Relaxed structures: C11H24Cl6Ga2Te2

In C11H24Cl6Ga2Te2, every Ga atom was replaced by Al or In. Each began in the structure of C11H24Cl6Ga2Te2, and the atoms and the lattice relaxed within its symmetry.

C11H24Cl6Ga2Te2 (P-1), relaxed in rVV10:
{"group": "P-1", "cell": {"a": 6.408, "b": 12.833, "c": 14.197, "alpha": 84.29, "beta": 87.76, "gamma": 84.92}, "sites": [["C", "2i", 0.0368, 0.5073, 0.6152], ["C", "2i", 0.0455, 0.9056, 0.1873], ["C", "2i", 0.1121, 0.5113, 0.7154], ["C", "2i", 0.1266, 0.4033, 0.7716], ["C", "2i", 0.1299, 0.2517, 0.3107], ["C", "2i", 0.2212, 0.0592, 0.3418], ["C", "2i", 0.2543, 0.1565, 0.2733], ["C", "2i", 0.282, 0.8811, 0.1785], ["C", "2i", 0.3168, 0.5632, 0.7169], ["C", "2i", 0.3468, 0.7637, 0.1772], ["C", "2i", 0.3778, 0.9451, 0.0937], ["Cl", "2i", 0.0655, 0.215, 0.5699], ["Cl", "2i", 0.2042, 0.2365, 0.9934], ["Cl", "2i", 0.2498, 0.8119, 0.856], ["Cl", "2i", 0.2549, 0.5652, 0.0042], ["Cl", "2i", 0.3185, 0.8759, 0.5745], ["Cl", "2i", 0.446, 0.6393, 0.4525], ["Ga", "2i", 0.0542, 0.6876, 0.9223], ["Ga", "2i", 0.2756, 0.7972, 0.4444], ["H", "2i", 0.0003, 0.9902, 0.1873], ["H", "2i", 0.0227, 0.6328, 0.2246], ["H", "2i", 0.0232, 0.1205, 0.8755], ["H", "2i", 0.0241, 0.1362, 0.7497], ["H", "2i", 0.029, 0.5845, 0.5739], ["H", "2i", 0.0374, 0.7595, 0.6796], ["H", "2i", 0.0629, 0.0334, 0.3405], ["H", "2i", 0.1163, 0.5249, 0.3854], ["H", "2i", 0.1508, 0.4547, 0.5784], ["H", "2i", 0.1786, 0.406, 0.844], ["H", "2i", 0.1915, 0.2711, 0.3771], ["H", "2i", 0.2031, 0.1442, 0.2025], ["H", "2i", 0.2421, 0.3517, 0.7346], ["H", "2i", 0.2576, 0.0699, 0.4149], ["H", "2i", 0.2814, 0.7356, 0.1147], ["H", "2i", 0.289, 0.7171, 0.2404], ["H", "2i", 0.31, 0.6425, 0.6794], ["H", "2i", 0.3177, 0.9196, 0.0286], ["H", "2i", 0.3343, 0.0298, 0.0936], ["H", "2i", 0.3669, 0.5666, 0.7894], ["H", "2i", 0.4212, 0.17, 0.2662], ["H", "2i", 0.4386, 0.5145, 0.6802], ["H", "2i", 0.4507, 0.0683, 0.9105], ["H", "2i", 0.4824, 0.2525, 0.8291], ["Te", "2i", 0.1482, 0.3927, 0.2112], ["Te", "2i", 0.4402, 0.9266, 0.3075]]}

C11H24Cl6Ga2Te2 (P-1), relaxed in r2SCAN+D3(BJ):
{"group": "P-1", "cell": {"a": 6.47, "b": 12.812, "c": 14.206, "alpha": 84.01, "beta": 87.59, "gamma": 84.93}, "sites": [["C", "2i", 0.0351, 0.5122, 0.6151], ["C", "2i", 0.0528, 0.9056, 0.1864], ["C", "2i", 0.1086, 0.5167, 0.7147], ["C", "2i", 0.125, 0.4089, 0.7708], ["C", "2i", 0.1322, 0.2493, 0.3103], ["C", "2i", 0.2225, 0.0576, 0.3399], ["C", "2i", 0.2555, 0.1552, 0.2723], ["C", "2i", 0.2859, 0.8813, 0.1793], ["C", "2i", 0.3104, 0.5682, 0.7152], ["C", "2i", 0.3491, 0.7643, 0.1783], ["C", "2i", 0.3818, 0.9446, 0.0947], ["Cl", "2i", 0.0521, 0.2148, 0.5704], ["Cl", "2i", 0.197, 0.2394, 0.9952], ["Cl", "2i", 0.2414, 0.8111, 0.8531], ["Cl", "2i", 0.2492, 0.5665, 0.999], ["Cl", "2i", 0.3244, 0.8758, 0.5702], ["Cl", "2i", 0.4488, 0.6435, 0.4495], ["Ga", "2i", 0.0533, 0.6879, 0.9198], ["Ga", "2i", 0.279, 0.798, 0.4433], ["H", "2i", 0.008, 0.9896, 0.1867], ["H", "2i", 0.0119, 0.1197, 0.8767], ["H", "2i", 0.0173, 0.1369, 0.7517], ["H", "2i", 0.0214, 0.6275, 0.2246], ["H", "2i", 0.0245, 0.5892, 0.5741], ["H", "2i", 0.0316, 0.7633, 0.6786], ["H", "2i", 0.0661, 0.0327, 0.3386], ["H", "2i", 0.1138, 0.5216, 0.3852], ["H", "2i", 0.1497, 0.4612, 0.5788], ["H", "2i", 0.1776, 0.4117, 0.8423], ["H", "2i", 0.1946, 0.268, 0.3759], ["H", "2i", 0.2056, 0.144, 0.2018], ["H", "2i", 0.2386, 0.3583, 0.7334], ["H", "2i", 0.2575, 0.068, 0.4125], ["H", "2i", 0.2852, 0.7373, 0.1159], ["H", "2i", 0.2904, 0.7178, 0.2408], ["H", "2i", 0.3023, 0.6478, 0.679], ["H", "2i", 0.3223, 0.9193, 0.0305], ["H", "2i", 0.3405, 0.029, 0.0943], ["H", "2i", 0.3621, 0.5701, 0.787], ["H", "2i", 0.4196, 0.1688, 0.2657], ["H", "2i", 0.4285, 0.5206, 0.6772], ["H", "2i", 0.4496, 0.0696, 0.9091], ["H", "2i", 0.4829, 0.2521, 0.8275], ["Te", "2i", 0.1447, 0.3894, 0.2128], ["Te", "2i", 0.4351, 0.9262, 0.3066]]}

C11H24Cl6Al2Te2 (P-1), relaxed in rVV10:
{"group": "P-1", "cell": {"a": 6.415, "b": 12.729, "c": 14.331, "alpha": 84.41, "beta": 87.18, "gamma": 85.61}, "sites": [["Al", "2i", 0.0597, 0.6912, 0.9233], ["Al", "2i", 0.272, 0.7938, 0.4475], ["C", "2i", 0.0399, 0.5081, 0.6153], ["C", "2i", 0.0495, 0.9008, 0.1882], ["C", "2i", 0.1163, 0.5129, 0.714], ["C", "2i", 0.1329, 0.2519, 0.3094], ["C", "2i", 0.1339, 0.4038, 0.7689], ["C", "2i", 0.223, 0.0586, 0.3408], ["C", "2i", 0.258, 0.1564, 0.2727], ["C", "2i", 0.2859, 0.8783, 0.1794], ["C", "2i", 0.3202, 0.5673, 0.7138], ["C", "2i", 0.3519, 0.7606, 0.177], ["C", "2i", 0.3819, 0.944, 0.0955], ["Cl", "2i", 0.0584, 0.2144, 0.5685], ["Cl", "2i", 0.1995, 0.2419, 0.9955], ["Cl", "2i", 0.2417, 0.8151, 0.8556], ["Cl", "2i", 0.2538, 0.5686, 0.9963], ["Cl", "2i", 0.3244, 0.8739, 0.5694], ["Cl", "2i", 0.4399, 0.6416, 0.4485], ["H", "2i", 0.0032, 0.9855, 0.1901], ["H", "2i", 0.0143, 0.6344, 0.2267], ["H", "2i", 0.0172, 0.1245, 0.8748], ["H", "2i", 0.0214, 0.1431, 0.7501], ["H", "2i", 0.0277, 0.5861, 0.5751], ["H", "2i", 0.0334, 0.7617, 0.6791], ["H", "2i", 0.0643, 0.0325, 0.3401], ["H", "2i", 0.1117, 0.5267, 0.3841], ["H", "2i", 0.1548, 0.4574, 0.5773], ["H", "2i", 0.1861, 0.4068, 0.8403], ["H", "2i", 0.1952, 0.2732, 0.3743], ["H", "2i", 0.2088, 0.1433, 0.2026], ["H", "2i", 0.2504, 0.3535, 0.7312], ["H", "2i", 0.258, 0.0702, 0.4131], ["H", "2i", 0.2869, 0.7319, 0.1153], ["H", "2i", 0.2951, 0.7125, 0.2396], ["H", "2i", 0.3104, 0.6478, 0.6781], ["H", "2i", 0.3222, 0.919, 0.0308], ["H", "2i", 0.3393, 0.0291, 0.0965], ["H", "2i", 0.3726, 0.57, 0.7852], ["H", "2i", 0.4247, 0.1711, 0.2656], ["H", "2i", 0.4422, 0.5206, 0.6754], ["H", "2i", 0.4469, 0.0686, 0.9093], ["H", "2i", 0.4775, 0.254, 0.8301], ["Te", "2i", 0.1426, 0.3938, 0.2098], ["Te", "2i", 0.4395, 0.9244, 0.3077]]}

C11H24Cl6Al2Te2 (P-1), relaxed in r2SCAN+D3(BJ):
{"group": "P-1", "cell": {"a": 6.48, "b": 12.726, "c": 14.329, "alpha": 84.19, "beta": 87.16, "gamma": 85.36}, "sites": [["Al", "2i", 0.0583, 0.6905, 0.9214], ["Al", "2i", 0.2746, 0.7963, 0.4469], ["C", "2i", 0.0392, 0.5111, 0.6154], ["C", "2i", 0.054, 0.9024, 0.1878], ["C", "2i", 0.113, 0.5162, 0.7137], ["C", "2i", 0.1314, 0.4075, 0.7685], ["C", "2i", 0.132, 0.2508, 0.3095], ["C", "2i", 0.2226, 0.0585, 0.3392], ["C", "2i", 0.2567, 0.1566, 0.2722], ["C", "2i", 0.287, 0.88, 0.1802], ["C", "2i", 0.3141, 0.5696, 0.713], ["C", "2i", 0.3518, 0.7627, 0.1784], ["C", "2i", 0.3819, 0.9445, 0.0962], ["Cl", "2i", 0.0484, 0.2129, 0.5685], ["Cl", "2i", 0.1943, 0.243, 0.9975], ["Cl", "2i", 0.2364, 0.8124, 0.8532], ["Cl", "2i", 0.2479, 0.5684, 0.994], ["Cl", "2i", 0.3273, 0.8767, 0.5664], ["Cl", "2i", 0.4439, 0.6461, 0.4473], ["H", "2i", 0.0079, 0.9865, 0.1892], ["H", "2i", 0.0097, 0.1228, 0.875], ["H", "2i", 0.0139, 0.6305, 0.2268], ["H", "2i", 0.016, 0.1414, 0.7511], ["H", "2i", 0.0266, 0.5886, 0.5752], ["H", "2i", 0.0309, 0.7636, 0.6784], ["H", "2i", 0.066, 0.0335, 0.3384], ["H", "2i", 0.1089, 0.5241, 0.384], ["H", "2i", 0.1538, 0.4609, 0.5783], ["H", "2i", 0.1833, 0.4106, 0.8393], ["H", "2i", 0.1941, 0.271, 0.3741], ["H", "2i", 0.2089, 0.1445, 0.2023], ["H", "2i", 0.2459, 0.3578, 0.7308], ["H", "2i", 0.2566, 0.0697, 0.4111], ["H", "2i", 0.2884, 0.735, 0.1167], ["H", "2i", 0.2947, 0.7152, 0.2405], ["H", "2i", 0.3044, 0.6497, 0.6776], ["H", "2i", 0.3227, 0.9189, 0.0326], ["H", "2i", 0.34, 0.0291, 0.0964], ["H", "2i", 0.3665, 0.5717, 0.7838], ["H", "2i", 0.4205, 0.1711, 0.2656], ["H", "2i", 0.4324, 0.5228, 0.6744], ["H", "2i", 0.4498, 0.0686, 0.9082], ["H", "2i", 0.4803, 0.2522, 0.8283], ["Te", "2i", 0.1392, 0.3912, 0.2118], ["Te", "2i", 0.4332, 0.9256, 0.3068]]}

C11H24Cl6In2Te2 (P-1), relaxed in rVV10:
{"group": "P-1", "cell": {"a": 6.558, "b": 12.418, "c": 14.73, "alpha": 85.39, "beta": 85.31, "gamma": 89.88}, "sites": [["C", "2i", 0.0393, 0.8975, 0.1956], ["C", "2i", 0.0712, 0.4957, 0.6119], ["C", "2i", 0.1362, 0.5101, 0.7074], ["C", "2i", 0.1454, 0.2715, 0.3093], ["C", "2i", 0.1767, 0.4029, 0.761], ["C", "2i", 0.2333, 0.078, 0.3293], ["C", "2i", 0.2689, 0.8811, 0.1782], ["C", "2i", 0.2765, 0.1825, 0.2687], ["C", "2i", 0.3161, 0.5877, 0.7059], ["C", "2i", 0.3291, 0.7619, 0.1808], ["C", "2i", 0.3558, 0.9442, 0.0903], ["Cl", "2i", 0.1043, 0.2081, 0.562], ["Cl", "2i", 0.2244, 0.8354, 0.8494], ["Cl", "2i", 0.2361, 0.2427, 0.982], ["Cl", "2i", 0.2666, 0.5621, 0.9974], ["Cl", "2i", 0.3068, 0.8896, 0.5813], ["Cl", "2i", 0.4195, 0.6332, 0.4405], ["H", "2i", 0.0025, 0.0168, 0.8065], ["H", "2i", 0.016, 0.7525, 0.6795], ["H", "2i", 0.0243, 0.1436, 0.7395], ["H", "2i", 0.0349, 0.1371, 0.8602], ["H", "2i", 0.0427, 0.5732, 0.5739], ["H", "2i", 0.0461, 0.3472, 0.7649], ["H", "2i", 0.0653, 0.5555, 0.3865], ["H", "2i", 0.0774, 0.0477, 0.3263], ["H", "2i", 0.197, 0.456, 0.5734], ["H", "2i", 0.1992, 0.294, 0.3738], ["H", "2i", 0.2175, 0.4134, 0.8306], ["H", "2i", 0.2396, 0.1711, 0.1985], ["H", "2i", 0.2612, 0.0869, 0.4008], ["H", "2i", 0.266, 0.7255, 0.1232], ["H", "2i", 0.2697, 0.716, 0.2444], ["H", "2i", 0.2878, 0.9115, 0.0321], ["H", "2i", 0.2879, 0.6681, 0.6728], ["H", "2i", 0.3065, 0.3642, 0.7241], ["H", "2i", 0.3177, 0.0305, 0.0889], ["H", "2i", 0.3629, 0.5963, 0.7749], ["H", "2i", 0.4394, 0.2039, 0.265], ["H", "2i", 0.4456, 0.553, 0.6656], ["H", "2i", 0.4776, 0.064, 0.921], ["H", "2i", 0.4956, 0.7509, 0.1722], ["In", "2i", 0.0302, 0.6803, 0.9221], ["In", "2i", 0.2638, 0.8093, 0.4396], ["Te", "2i", 0.1485, 0.421, 0.2192], ["Te", "2i", 0.4404, 0.9472, 0.2906]]}

C11H24Cl6In2Te2 (P-1), relaxed in r2SCAN+D3(BJ):
{"group": "P-1", "cell": {"a": 6.614, "b": 12.452, "c": 14.715, "alpha": 85.12, "beta": 85.46, "gamma": 89.18}, "sites": [["C", "2i", 0.045, 0.8995, 0.1948], ["C", "2i", 0.0679, 0.4992, 0.612], ["C", "2i", 0.1301, 0.5129, 0.7074], ["C", "2i", 0.1414, 0.2676, 0.309], ["C", "2i", 0.1678, 0.4058, 0.7611], ["C", "2i", 0.2312, 0.0754, 0.3293], ["C", "2i", 0.2717, 0.8828, 0.1794], ["C", "2i", 0.2718, 0.1791, 0.2685], ["C", "2i", 0.3102, 0.5871, 0.706], ["C", "2i", 0.3316, 0.7644, 0.1817], ["C", "2i", 0.3583, 0.945, 0.092], ["Cl", "2i", 0.0914, 0.209, 0.5635], ["Cl", "2i", 0.2207, 0.829, 0.8481], ["Cl", "2i", 0.2308, 0.2448, 0.985], ["Cl", "2i", 0.2567, 0.5608, 0.9969], ["Cl", "2i", 0.3145, 0.8882, 0.577], ["Cl", "2i", 0.422, 0.6361, 0.4393], ["H", "2i", 0.003, 0.9846, 0.1926], ["H", "2i", 0.0171, 0.756, 0.6799], ["H", "2i", 0.0182, 0.1415, 0.741], ["H", "2i", 0.0255, 0.1343, 0.8612], ["H", "2i", 0.0375, 0.3526, 0.7653], ["H", "2i", 0.0416, 0.5763, 0.5736], ["H", "2i", 0.0669, 0.5505, 0.3869], ["H", "2i", 0.0771, 0.0466, 0.3272], ["H", "2i", 0.1924, 0.4587, 0.5749], ["H", "2i", 0.1944, 0.2886, 0.3734], ["H", "2i", 0.2092, 0.4158, 0.8301], ["H", "2i", 0.2348, 0.1681, 0.1989], ["H", "2i", 0.2598, 0.0845, 0.4002], ["H", "2i", 0.2692, 0.7296, 0.1243], ["H", "2i", 0.273, 0.7187, 0.2447], ["H", "2i", 0.2851, 0.6672, 0.6727], ["H", "2i", 0.2921, 0.9125, 0.0343], ["H", "2i", 0.2943, 0.3661, 0.7244], ["H", "2i", 0.3201, 0.0306, 0.0902], ["H", "2i", 0.3565, 0.5949, 0.7747], ["H", "2i", 0.4319, 0.2, 0.2649], ["H", "2i", 0.4359, 0.5503, 0.6664], ["H", "2i", 0.4776, 0.0641, 0.9184], ["H", "2i", 0.4956, 0.7529, 0.1733], ["In", "2i", 0.0294, 0.679, 0.9207], ["In", "2i", 0.2664, 0.8087, 0.4386], ["Te", "2i", 0.1451, 0.4155, 0.2211], ["Te", "2i", 0.4334, 0.9458, 0.2916]]}
